Relaxed structures: Sr2InVO6

In Sr2InVO6, every V atom was replaced by P, Nb or Ta. Each began in the structure of Sr2InVO6, and the atoms and the lattice relaxed within its symmetry.

Sr2InNbO6 (Fm-3m), unstable to distortion according to a learned potential, relaxed in PBEsol (GPAW):
{"group": "Fm-3m", "cell": {"a": 8.145}, "sites": [["In", "4a", 0, 0, 0], ["Nb", "4b", 0, 0, 0.5], ["O", "24e", 0, 0, 0.2592], ["Sr", "8c", 0.25, 0.25, 0.25]]}

Sr2InNbO6 (Fm-3m), held on the lattice of Sr2InVO6, relaxed in PBEsol (GPAW):
{"group": "Fm-3m", "cell": {"a": 7.952}, "sites": [["In", "4a", 0, 0, 0], ["Nb", "4b", 0, 0, 0.5], ["O", "24e", 0, 0, 0.2579], ["Sr", "8c", 0.25, 0.25, 0.25]]}
